Crystal record: Co5Pt3Ni6 (P3m1)

The starting structure is that of Ni (P6_3/mmc), with 5/14 of the Ni replaced by Co and 3/14 of the Ni replaced by Pt in one ordered arrangement.

How was it computed?
Our DFT code relaxed the cell in r2SCAN, with our DFT code's soft PAW datasets, plane waves to 500 eV, Gaussian smearing of 0.1 eV. A copy was also relaxed with PBEsol (our DFT code).

Computing times, on virtual CPUs of a shared AMD EPYC server
Method | k-points | One run
r2SCAN (our DFT code) | 15×15×1 | 2.5 min on 4 CPUs
r2SCAN (VASP) | 15×15×1 | not given
PBEsol (our DFT code) | 15×15×1 | 2.1 min on 1 CPU
r2SCAN+rVV10 (our DFT code) | 15×15×1 | 1.7 min on 2 CPUs
HSE06 (our DFT code) | 14×14×1 | 2.1 min on 16 CPUs
PBEsol+DMFT (w2dynamics) | 14×14×1 | not given
One run is the wall time to compute the 14-atom cell from scratch, at fixed geometry with those k-points, plus any analysis of its bands, orbitals and charges, which differs between methods. DMFT's k-points and times are for primitive cells, which can have fewer atoms, and one run covers its bands and all the iterations of its loop.

r2SCAN tends to overstate a metal's moments. The density of states is a broadened average over interpolated bands, and can be 20% or more from the value at the Fermi level itself. The spins were started parallel, and another order may lie lower. A review of the runs doubts the density of states and formation energy from HSE06 (our DFT code), as the run may have ended in a false, metastable or unconverged electronic or spin state.

Where are the atoms?
The crystal is trigonal (P3m1). Its primitive cell in POSCAR format:
Co5Pt3Ni6
1.0
2.5923 0 0
-1.2962 2.245 0
0 0 28.7922
Co Ni Pt
5 6 3
Direct
0.3333 0.6667 0.334
0.3333 0.6667 0.4687
0.3333 0.6667 0.6053
0.6667 0.3333 0.6713
0.6667 0.3333 0.8078
0.6667 0.3333 0.1147
0.3333 0.6667 0.1806
0.6667 0.3333 0.4013
0.6667 0.3333 0.5365
0.3333 0.6667 0.74
0.6667 0.3333 0.9604
0.3333 0.6667 0.0373
0.6667 0.3333 0.2584
0.3333 0.6667 0.8839

What is known of its stability?
At 0 K, PBEsol finds no imaginary vibration at the zone centre. In r2SCAN it is unstable against its elements.

What does the calculation predict?
Formation energy (eV/atom): r2SCAN gives 0.041, PBEsol gives 0.061
Bulk modulus (GPa): PBEsol gives 241
Density of states within 0.4 eV of E_F (states/eV per atom): r2SCAN gives 1.00, PBEsol gives 1.24
Shear modulus (GPa): PBEsol gives 101

The hybrid HSE06 in our DFT code disagrees on the density of states within 0.4 eV of E_F, giving 0.44 states/eV per atom. The force field EAM disagrees on the shear modulus, giving 59 GPa.